Relaxed structures: Sr2NbN3

Biaxial strain was applied to Sr2NbN3 in the (001) plane. Positive strain is tensile. The atoms and the rest of the lattice relaxed, so that the only stress is the imposed one.

Sr2NbN3 (C2/c), relaxed in HSE06 (VASP):
{"group": "C2/c", "cell": {"a": 6.013, "b": 11.232, "c": 12.552, "beta": 92.38}, "sites": [["N", "4e", 0, 0.0012, 0.75], ["N", "4e", 0, 0.4154, 0.75], ["N", "8f", 0.1693, 0.3386, 0.3746], ["N", "8f", 0.2108, 0.0927, 0.0415], ["Nb", "8f", 0.234, 0.4985, 0.3367], ["Sr", "8f", 0.2299, 0.1156, 0.4228], ["Sr", "8f", 0.2428, 0.2012, 0.8582]]}

Sr2NbN3 (C2/c), relaxed in PBEsol (VASP):
{"group": "C2/c", "cell": {"a": 5.977, "b": 11.159, "c": 12.475, "beta": 92.63}, "sites": [["N", "4e", 0, 0.003, 0.25], ["N", "4e", 0, 0.4094, 0.25], ["N", "8f", 0.1632, 0.3376, 0.8757], ["N", "8f", 0.2077, 0.0929, 0.5401], ["Nb", "8f", 0.232, 0.4987, 0.8364], ["Sr", "8f", 0.2292, 0.1154, 0.9226], ["Sr", "8f", 0.2401, 0.2022, 0.3576]]}

Sr2NbN3 (C2/c), -1% biaxial strain in the (001) plane, relaxed in HSE06 (VASP):
{"group": "C2/c", "cell": {"a": 5.953, "b": 11.119, "c": 12.639, "beta": 92.7}, "sites": [["N", "4e", 0, 0.0039, 0.75], ["N", "4e", 0, 0.4129, 0.75], ["N", "8f", 0.1666, 0.3375, 0.3751], ["N", "8f", 0.2112, 0.0926, 0.0421], ["Nb", "8f", 0.2335, 0.498, 0.3365], ["Sr", "8f", 0.2328, 0.1147, 0.4236], ["Sr", "8f", 0.2388, 0.2018, 0.8585]]}

Sr2NbN3 (C2/c), -1% biaxial strain in the (001) plane, relaxed in PBEsol (VASP):
{"group": "C2/c", "cell": {"a": 5.917, "b": 11.047, "c": 12.566, "beta": 92.97}, "sites": [["N", "4e", 0, 0.0054, 0.25], ["N", "4e", 0, 0.4073, 0.25], ["N", "8f", 0.161, 0.3366, 0.8764], ["N", "8f", 0.2083, 0.0928, 0.5406], ["Nb", "8f", 0.2317, 0.4982, 0.8362], ["Sr", "8f", 0.2324, 0.1145, 0.9232], ["Sr", "8f", 0.2363, 0.2026, 0.3581]]}

Sr2NbN3 (C2/c), -1% biaxial strain in the (001) plane, relaxed in r2SCAN (VASP):
{"group": "C2/c", "cell": {"a": 5.962, "b": 11.141, "c": 12.661, "beta": 92.82}, "sites": [["N", "4e", 0, 0.0037, 0.75], ["N", "4e", 0, 0.4106, 0.75], ["N", "8f", 0.1657, 0.337, 0.375], ["N", "8f", 0.2109, 0.0928, 0.0411], ["Nb", "8f", 0.233, 0.4983, 0.3365], ["Sr", "8f", 0.2335, 0.1147, 0.4234], ["Sr", "8f", 0.2375, 0.2022, 0.8578]]}

Sr2NbN3 (C2/c), +1% biaxial strain in the (001) plane, relaxed in HSE06 (VASP):
{"group": "C2/c", "cell": {"a": 6.073, "b": 11.344, "c": 12.472, "beta": 92.05}, "sites": [["N", "4e", 0, 0.0015, 0.75], ["N", "4e", 0, 0.418, 0.25], ["N", "8f", 0.1721, 0.3397, 0.874], ["N", "8f", 0.2106, 0.0929, 0.541], ["Nb", "8f", 0.2346, 0.499, 0.837], ["Sr", "8f", 0.2272, 0.1164, 0.9222], ["Sr", "8f", 0.2471, 0.2004, 0.3581]]}

Sr2NbN3 (C2/c), +1% biaxial strain in the (001) plane, relaxed in PBEsol (VASP):
{"group": "C2/c", "cell": {"a": 6.037, "b": 11.27, "c": 12.39, "beta": 92.3}, "sites": [["N", "4e", 0, 0.0007, 0.75], ["N", "4e", 0, 0.4116, 0.75], ["N", "8f", 0.1653, 0.3387, 0.3751], ["N", "8f", 0.2071, 0.0929, 0.0396], ["Nb", "8f", 0.2323, 0.4992, 0.3366], ["Sr", "8f", 0.226, 0.1162, 0.422], ["Sr", "8f", 0.2439, 0.2016, 0.8572]]}

Sr2NbN3 (C2/c), +1% biaxial strain in the (001) plane, relaxed in r2SCAN (VASP):
{"group": "C2/c", "cell": {"a": 6.083, "b": 11.366, "c": 12.491, "beta": 92.18}, "sites": [["N", "4e", 0, 0.0013, 0.25], ["N", "4e", 0, 0.4152, 0.75], ["N", "8f", 0.1704, 0.3391, 0.3739], ["N", "8f", 0.21, 0.0929, 0.04], ["Nb", "8f", 0.2339, 0.4993, 0.3369], ["Sr", "8f", 0.2275, 0.1164, 0.4221], ["Sr", "8f", 0.2452, 0.2011, 0.8573]]}

Sr2NbN3 (C2/c), +2% biaxial strain in the (001) plane, relaxed in HSE06 (VASP):
{"group": "C2/c", "cell": {"a": 6.133, "b": 11.456, "c": 12.397, "beta": 91.73}, "sites": [["N", "4e", 0, 0.0044, 0.75], ["N", "4e", 0, 0.4208, 0.25], ["N", "8f", 0.175, 0.3408, 0.8735], ["N", "8f", 0.2104, 0.093, 0.5405], ["Nb", "8f", 0.2353, 0.4996, 0.8372], ["Sr", "8f", 0.2246, 0.1172, 0.9216], ["Sr", "8f", 0.2483, 0.3005, 0.642]]}

Sr2NbN3 (C2/c), +2% biaxial strain in the (001) plane, relaxed in PBEsol (VASP):
{"group": "C2/c", "cell": {"a": 6.097, "b": 11.382, "c": 12.309, "beta": 91.94}, "sites": [["N", "4e", 0, 0.0023, 0.75], ["N", "4e", 0, 0.4141, 0.25], ["N", "8f", 0.1681, 0.3398, 0.8744], ["N", "8f", 0.2067, 0.093, 0.539], ["Nb", "8f", 0.2329, 0.4998, 0.8368], ["Sr", "8f", 0.2231, 0.117, 0.9215], ["Sr", "8f", 0.2484, 0.2009, 0.357]]}

Sr2NbN3 (C2/c), +2% biaxial strain in the (001) plane, relaxed in r2SCAN (VASP):
{"group": "C2/c", "cell": {"a": 6.143, "b": 11.479, "c": 12.415, "beta": 91.85}, "sites": [["N", "4e", 0, 0.0041, 0.75], ["N", "4e", 0, 0.4178, 0.25], ["N", "8f", 0.1731, 0.3401, 0.8733], ["N", "8f", 0.2097, 0.0929, 0.5395], ["Nb", "8f", 0.2345, 0.4998, 0.837], ["Sr", "8f", 0.2248, 0.1172, 0.9217], ["Sr", "8f", 0.2495, 0.2004, 0.3572]]}

Sr2NbN3 (C2/c), +2% biaxial strain in the (001) plane, other dimensions held, relaxed in HSE06 (VASP):
{"group": "C2/c", "cell": {"a": 6.133, "b": 11.456, "c": 12.552, "beta": 92.43}, "sites": [["N", "4e", 0, 0.0008, 0.75], ["N", "4e", 0, 0.4223, 0.25], ["N", "8f", 0.1737, 0.341, 0.875], ["N", "8f", 0.2093, 0.0934, 0.5424], ["Nb", "8f", 0.2367, 0.4987, 0.8368], ["Sr", "8f", 0.2273, 0.1166, 0.922], ["Sr", "8f", 0.2484, 0.3011, 0.6403]]}

Sr2NbN3 (C2/c), +2% biaxial strain in the (001) plane, other dimensions held, relaxed in PBEsol (VASP):
{"group": "C2/c", "cell": {"a": 6.097, "b": 11.382, "c": 12.475, "beta": 92.68}, "sites": [["N", "4e", 0, 0.0011, 0.25], ["N", "4e", 0, 0.4157, 0.25], ["N", "8f", 0.1671, 0.34, 0.8759], ["N", "8f", 0.2058, 0.0934, 0.5409], ["Nb", "8f", 0.2345, 0.4989, 0.8364], ["Sr", "8f", 0.2261, 0.1164, 0.9219], ["Sr", "8f", 0.2482, 0.2003, 0.3588]]}

Sr2NbN3 (C2/c), +2% biaxial strain in the (001) plane, other dimensions held, relaxed in r2SCAN (VASP):
{"group": "C2/c", "cell": {"a": 6.143, "b": 11.479, "c": 12.575, "beta": 92.55}, "sites": [["N", "4e", 0, 0.0005, 0.25], ["N", "4e", 0, 0.4194, 0.75], ["N", "8f", 0.172, 0.3403, 0.3748], ["N", "8f", 0.2088, 0.0932, 0.0414], ["Nb", "8f", 0.2359, 0.4989, 0.3367], ["Sr", "8f", 0.2276, 0.1165, 0.422], ["Sr", "8f", 0.2493, 0.1998, 0.8588]]}
